Relaxed structures: CsW2O6

Biaxial strain was applied to CsW2O6 in the (001) plane. Positive strain is tensile. Indices refer to the conventional cell of the ordered crystal (Fd-3m). The atoms and the rest of the lattice relaxed, so that the only stress is the imposed one.

CsW2O6 (Fd-3m), -1% biaxial strain in the (001) plane, relaxed in PBE (VASP):
{"group": "I4_1/amd", "origin": 2, "cell": {"a": 7.312, "c": 10.518}, "sites": [["Cs", "4b", 0, 0.25, 0.375], ["O", "8e", 0, 0.25, 0.0602], ["O", "16g", 0.1854, 0.0646, 0.875], ["W", "8c", 0, 0, 0]]}

CsW2O6 (Fd-3m), +1% biaxial strain in the (001) plane, relaxed in PBE (VASP):
{"group": "I4_1/amd", "origin": 2, "cell": {"a": 7.459, "c": 10.37}, "sites": [["Cs", "4b", 0, 0.25, 0.375], ["O", "8e", 0, 0.25, 0.0589], ["O", "16g", 0.1833, 0.0667, 0.875], ["W", "8c", 0, 0, 0]]}

CsW2O6 (Fd-3m), +2% biaxial strain in the (001) plane, relaxed in PBE (VASP):
{"group": "I4_1/amd", "origin": 2, "cell": {"a": 7.533, "c": 10.294}, "sites": [["Cs", "4b", 0, 0.25, 0.375], ["O", "8e", 0, 0.25, 0.0589], ["O", "16g", 0.1821, 0.0679, 0.875], ["W", "8c", 0, 0, 0]]}

CsW2O6 (Fd-3m), +2% biaxial strain in the (001) plane, other dimensions held, relaxed in PBE (VASP):
{"group": "I4_1/amd", "origin": 2, "cell": {"a": 7.533, "c": 10.445}, "sites": [["Cs", "4b", 0, 0.25, 0.375], ["O", "8e", 0, 0.25, 0.0575], ["O", "16g", 0.1814, 0.0686, 0.875], ["W", "8c", 0, 0, 0]]}
